Relaxed structures from a DFT study of P on O's site in ZnO (P63mc); neutral

They can include metastable forms, forms that only their symmetry keeps from distorting, and reference structures, such as a clean host or a free molecule. Many lattices were held, and may come from another functional.

A supercell with the defect (35 O, 1 P and 36 Zn atoms, net moment 1 μB), relaxed in r2SCAN:
72
Lattice="9.7223 0 0 4.8612 8.4198 0 0 0 10.4402" pbc="T T T"
Zn 4.855 4.675 0.013
P 9.713 1.866 1.923
O 3.254 1.84 1.978
O 6.445 1.858 1.977
O 4.824 4.654 1.986
O 8.03 4.747 1.956
O 11.324 4.703 1.977
O 6.506 7.386 1.956
O 9.729 7.487 1.983
O 12.934 7.457 1.977
Zn 4.851 0.925 2.616
Zn 3.201 3.718 2.59
Zn 6.465 3.739 2.585
Zn 4.851 6.533 2.585
Zn 11.329 6.544 2.616
Zn 8.124 6.561 2.627
Zn 1.764 0.761 2.698
Zn 9.645 3.953 2.699
Zn 7.902 0.818 2.777
O 4.866 0.93 4.588
O 3.239 3.742 4.57
O 6.47 3.745 4.57
O 4.857 6.537 4.57
O 8.117 6.558 4.596
O 11.339 6.558 4.588
O 1.67 0.9 4.664
O 8.045 0.903 4.718
O 9.716 3.804 4.665
Zn 9.727 1.875 5.127
Zn 3.272 1.892 5.23
Zn 4.854 4.673 5.219
Zn 8.055 4.697 5.236
Zn 11.376 4.697 5.23
Zn 6.474 7.435 5.235
Zn 9.73 7.49 5.245
Zn 6.44 1.906 5.259
Zn 12.972 7.432 5.259
O 9.726 1.873 7.135
O 3.272 1.888 7.192
O 6.455 1.888 7.219
O 4.852 4.672 7.198
O 8.059 4.691 7.194
O 11.373 4.696 7.192
O 6.472 7.44 7.194
O 9.724 7.485 7.216
O 12.965 7.452 7.219
Zn 1.638 0.917 7.698
Zn 8.093 0.93 7.727
Zn 9.716 3.766 7.698
Zn 8.102 6.548 7.848
Zn 4.856 0.931 7.862
Zn 3.239 3.74 7.855
Zn 6.464 3.748 7.861
Zn 4.858 6.529 7.86
Zn 11.337 6.546 7.863
O 1.685 0.9 9.659
O 8.093 0.931 9.703
O 9.723 3.817 9.659
O 4.874 0.941 9.833
O 3.23 3.736 9.831
O 6.481 3.744 9.833
O 4.861 6.548 9.833
O 8.113 6.556 9.813
O 11.354 6.558 9.833
Zn 9.773 1.901 10.133
Zn 3.223 1.852 10.429
Zn 6.517 1.863 10.429
Zn 8.124 4.675 10.421
Zn 11.317 4.673 10.429
Zn 6.489 7.506 10.42
Zn 9.726 7.487 10.439
Zn 12.973 7.521 10.429

A supercell with the defect (95 O, 1 P and 96 Zn atoms, net moment 1 μB), relaxed in r2SCAN:
192
Lattice="12.9631 0 0 6.4815 11.2264 0 0 0 15.6603" pbc="T T T"
Zn 9.754 1.863 -0.001
Zn 17.833 10.319 -0.001
P 12.956 1.867 1.939
O 3.274 1.84 1.984
O 6.476 1.878 1.97
O 9.675 1.856 1.989
O 4.832 4.659 1.981
O 8.089 4.666 1.98
O 14.578 4.73 1.984
O 11.266 4.786 1.963
O 6.467 7.473 1.98
O 9.703 7.472 1.965
O 12.964 7.5 1.98
O 16.207 7.474 1.97
O 8.156 10.166 1.962
O 17.785 10.246 1.988
O 11.354 10.287 1.98
O 14.584 10.292 1.981
Zn 4.894 0.924 2.617
Zn 8.057 0.929 2.618
Zn 3.201 3.722 2.601
Zn 6.465 3.746 2.6
Zn 9.723 3.74 2.601
Zn 4.856 6.53 2.6
Zn 8.09 6.54 2.595
Zn 11.326 6.617 2.626
Zn 14.588 6.586 2.618
Zn 9.774 9.304 2.625
Zn 16.172 9.316 2.619
Zn 6.478 9.351 2.6
Zn 12.971 9.361 2.613
Zn 1.786 0.747 2.69
Zn 12.89 3.973 2.688
Zn 11.141 0.809 2.783
O 4.867 0.932 4.594
O 8.09 0.935 4.597
O 3.232 3.739 4.587
O 6.474 3.74 4.583
O 9.715 3.743 4.59
O 4.854 6.545 4.583
O 8.1 6.548 4.581
O 11.34 6.564 4.604
O 14.582 6.559 4.596
O 6.477 9.348 4.589
O 9.732 9.348 4.603
O 16.195 9.347 4.598
O 12.966 9.359 4.592
O 1.662 0.9 4.657
O 11.281 0.9 4.728
O 12.953 3.799 4.661
Zn 3.262 1.881 5.243
Zn 6.477 1.878 5.229
Zn 12.962 1.873 5.156
Zn 4.856 4.676 5.21
Zn 8.089 4.681 5.21
Zn 14.602 4.695 5.244
Zn 6.477 7.472 5.21
Zn 9.71 7.478 5.232
Zn 12.964 7.492 5.229
Zn 16.207 7.478 5.23
Zn 11.348 10.29 5.228
Zn 14.584 10.293 5.231
Zn 9.676 1.897 5.273
Zn 11.307 4.699 5.253
Zn 8.1 10.249 5.254
Zn 17.822 10.238 5.274
O 3.249 1.873 7.217
O 6.48 1.874 7.205
O 9.703 1.878 7.241
O 12.963 1.871 7.166
O 4.864 4.679 7.19
O 8.09 4.68 7.19
O 11.327 4.685 7.225
O 14.589 4.685 7.218
O 6.478 7.473 7.191
O 9.714 7.481 7.206
O 12.962 7.489 7.205
O 16.205 7.482 7.205
O 8.1 10.275 7.225
O 11.345 10.289 7.204
O 14.581 10.29 7.207
O 17.82 10.271 7.242
Zn 1.612 0.937 7.804
Zn 4.866 0.93 7.835
Zn 8.087 0.929 7.849
Zn 11.346 0.938 7.804
Zn 3.249 3.747 7.826
Zn 6.477 3.744 7.835
Zn 12.96 3.736 7.803
Zn 9.703 3.753 7.84
Zn 4.86 6.544 7.835
Zn 8.095 6.545 7.835
Zn 11.341 6.56 7.835
Zn 14.581 6.557 7.835
Zn 6.481 9.332 7.84
Zn 9.73 9.349 7.835
Zn 16.19 9.347 7.849
Zn 12.962 9.356 7.842
O 1.626 0.934 9.792
O 4.874 0.931 9.809
O 8.094 0.931 9.822
O 11.341 0.935 9.794
O 3.253 3.749 9.798
O 6.48 3.744 9.814
O 9.709 3.749 9.811
O 12.964 3.749 9.791
O 4.861 6.548 9.814
O 8.099 6.548 9.813
O 11.344 6.563 9.809
O 14.585 6.563 9.809
O 6.48 9.341 9.811
O 9.735 9.351 9.808
O 12.966 9.358 9.818
O 16.195 9.352 9.822
Zn 3.252 1.877 10.403
Zn 9.719 1.875 10.415
Zn 12.965 1.873 10.399
Zn 11.335 4.686 10.403
Zn 14.593 4.686 10.403
Zn 9.72 7.483 10.444
Zn 12.965 7.488 10.447
Zn 8.105 10.281 10.403
Zn 11.346 10.292 10.447
Zn 17.825 10.287 10.415
Zn 6.482 1.876 10.453
Zn 4.863 4.679 10.452
Zn 8.096 4.681 10.454
Zn 6.48 7.478 10.454
Zn 16.207 7.483 10.452
Zn 14.582 10.291 10.457
O 3.27 1.886 12.378
O 6.486 1.873 12.43
O 9.712 1.881 12.395
O 12.971 1.875 12.385
O 4.861 4.677 12.429
O 8.098 4.677 12.43
O 11.316 4.694 12.377
O 14.611 4.695 12.377
O 6.48 7.48 12.43
O 9.718 7.482 12.419
O 12.965 7.486 12.424
O 16.207 7.486 12.429
O 8.103 10.259 12.377
O 11.345 10.292 12.424
O 14.586 10.292 12.434
O 17.827 10.276 12.395
Zn 1.655 0.915 12.928
Zn 12.964 3.782 12.929
Zn 11.331 0.928 12.965
Zn 9.725 3.742 13.049
Zn 11.341 6.55 13.044
Zn 6.483 9.356 13.049
Zn 9.722 9.353 13.044
Zn 4.862 0.937 13.052
Zn 8.108 0.94 13.054
Zn 3.236 3.74 13.051
Zn 6.48 3.743 13.058
Zn 4.861 6.546 13.058
Zn 8.101 6.548 13.056
Zn 14.585 6.548 13.051
Zn 12.963 9.355 13.056
Zn 16.21 9.358 13.053
O 1.689 0.895 14.887
O 11.334 0.929 14.939
O 12.963 3.818 14.888
O 4.87 0.936 15.032
O 8.117 0.941 15.035
O 3.224 3.733 15.036
O 6.479 3.746 15.037
O 9.731 3.737 15.033
O 4.863 6.543 15.037
O 8.099 6.546 15.034
O 11.345 6.558 15.019
O 14.588 6.555 15.03
O 6.482 9.364 15.032
O 9.732 9.351 15.02
O 12.971 9.36 15.036
O 16.216 9.364 15.034
Zn 13.019 1.9 15.36
Zn 6.49 1.872 15.647
Zn 11.361 4.678 15.645
Zn 9.723 7.483 15.647
Zn 16.208 7.489 15.648
Zn 8.112 10.304 15.644
Zn 3.228 1.853 15.653
Zn 4.849 4.67 15.659
Zn 8.109 4.673 15.659
Zn 14.56 4.675 15.655
Zn 6.482 7.49 15.659
Zn 12.964 7.485 15.653
Zn 11.343 10.29 15.653
Zn 14.592 10.295 15.654

A supercell with the defect (35 O, 1 P and 36 Zn atoms, net moment 1 μB), relaxed in HSE06 with r2SCAN's correction to the forces for the k-mesh:
72
Lattice="9.7644 0 0 4.8822 8.4562 0 0 0 10.4873" pbc="T T T"
Zn 4.874 4.693 0.012
P 9.767 1.883 1.914
O 3.263 1.85 1.989
O 6.481 1.868 1.987
O 4.845 4.676 1.995
O 11.371 4.719 1.989
O 8.068 4.766 1.968
O 6.533 7.424 1.968
O 9.772 7.52 1.993
O 12.996 7.497 1.988
Zn 4.87 0.932 2.621
Zn 3.215 3.734 2.605
Zn 6.494 3.759 2.599
Zn 4.876 6.561 2.6
Zn 8.156 6.589 2.632
Zn 11.381 6.57 2.62
Zn 1.77 0.764 2.724
Zn 9.684 3.974 2.726
Zn 7.92 0.814 2.793
O 4.891 0.935 4.605
O 3.254 3.758 4.595
O 6.5 3.762 4.594
O 4.88 6.567 4.594
O 8.152 6.586 4.614
O 11.392 6.588 4.605
O 1.678 0.904 4.696
O 8.09 0.913 4.729
O 9.759 3.822 4.697
Zn 9.777 1.887 5.162
Zn 4.875 4.694 5.242
Zn 3.29 1.898 5.253
Zn 6.471 1.913 5.279
Zn 8.092 4.72 5.263
Zn 11.426 4.72 5.254
Zn 6.506 7.468 5.262
Zn 9.773 7.522 5.263
Zn 13.029 7.467 5.279
O 3.287 1.895 7.225
O 6.483 1.897 7.245
O 9.768 1.881 7.181
O 4.875 4.693 7.231
O 8.097 4.713 7.229
O 11.423 4.717 7.225
O 6.503 7.474 7.229
O 9.768 7.518 7.246
O 13.022 7.484 7.245
Zn 1.65 0.921 7.74
Zn 9.761 3.786 7.74
Zn 8.123 0.931 7.759
Zn 4.88 0.936 7.897
Zn 3.254 3.757 7.888
Zn 6.495 3.765 7.892
Zn 4.881 6.56 7.892
Zn 8.14 6.579 7.885
Zn 11.388 6.575 7.897
O 1.688 0.903 9.708
O 8.11 0.924 9.739
O 9.762 3.829 9.708
O 4.89 0.944 9.876
O 3.243 3.752 9.874
O 6.507 3.759 9.875
O 4.881 6.574 9.875
O 8.146 6.583 9.859
O 11.399 6.582 9.876
Zn 9.795 1.897 10.154
Zn 3.233 1.861 10.476
Zn 6.54 1.871 10.473
Zn 8.156 4.694 10.469
Zn 11.365 4.688 10.476
Zn 6.515 7.537 10.469
Zn 9.768 7.519 10.485
Zn 13.027 7.548 10.473

A supercell with the defect (35 O, 1 P and 36 Zn atoms, net moment 1 μB), relaxed in PBEsol with r2SCAN's correction to the forces for the k-mesh:
72
Lattice="9.708 0 0 4.854 8.4074 0 0 0 10.449" pbc="T T T"
Zn 4.851 4.67 0.014
P 9.69 1.854 1.932
O 3.251 1.844 1.975
O 6.431 1.858 1.975
O 4.823 4.652 1.986
O 8.023 4.737 1.955
O 11.313 4.694 1.974
O 6.497 7.381 1.956
O 12.914 7.442 1.975
O 9.714 7.476 1.981
Zn 4.841 0.922 2.622
Zn 3.203 3.717 2.594
Zn 6.46 3.734 2.59
Zn 4.846 6.529 2.59
Zn 8.111 6.55 2.631
Zn 11.31 6.532 2.622
Zn 1.763 0.769 2.703
Zn 9.639 3.94 2.699
Zn 7.883 0.813 2.776
O 4.859 0.929 4.591
O 3.236 3.738 4.572
O 6.461 3.739 4.572
O 4.85 6.529 4.573
O 8.105 6.549 4.599
O 11.323 6.548 4.59
O 1.671 0.9 4.668
O 8.032 0.901 4.717
O 9.704 3.799 4.665
Zn 9.714 1.872 5.124
Zn 3.269 1.892 5.238
Zn 4.848 4.668 5.226
Zn 8.046 4.689 5.24
Zn 11.361 4.689 5.236
Zn 6.465 7.426 5.241
Zn 6.431 1.904 5.266
Zn 12.954 7.421 5.266
Zn 9.716 7.479 5.252
O 9.709 1.869 7.133
O 3.266 1.884 7.199
O 6.444 1.885 7.224
O 4.846 4.665 7.203
O 8.049 4.684 7.198
O 11.356 4.687 7.197
O 6.463 7.431 7.199
O 12.945 7.44 7.224
O 9.71 7.473 7.221
Zn 1.632 0.919 7.71
Zn 8.082 0.928 7.734
Zn 9.702 3.756 7.709
Zn 4.848 0.928 7.872
Zn 3.235 3.735 7.864
Zn 6.456 3.743 7.868
Zn 4.852 6.521 7.869
Zn 8.09 6.538 7.856
Zn 11.319 6.535 7.871
O 1.677 0.903 9.67
O 8.075 0.927 9.708
O 9.708 3.807 9.668
O 4.864 0.94 9.84
O 3.228 3.733 9.838
O 6.472 3.739 9.839
O 4.855 6.54 9.839
O 8.098 6.546 9.82
O 11.335 6.546 9.84
Zn 9.749 1.895 10.157
Zn 3.216 1.851 10.438
Zn 6.506 1.86 10.438
Zn 8.114 4.667 10.432
Zn 11.301 4.662 10.437
Zn 6.479 7.499 10.432
Zn 9.711 7.475 10.448
Zn 12.953 7.508 10.438
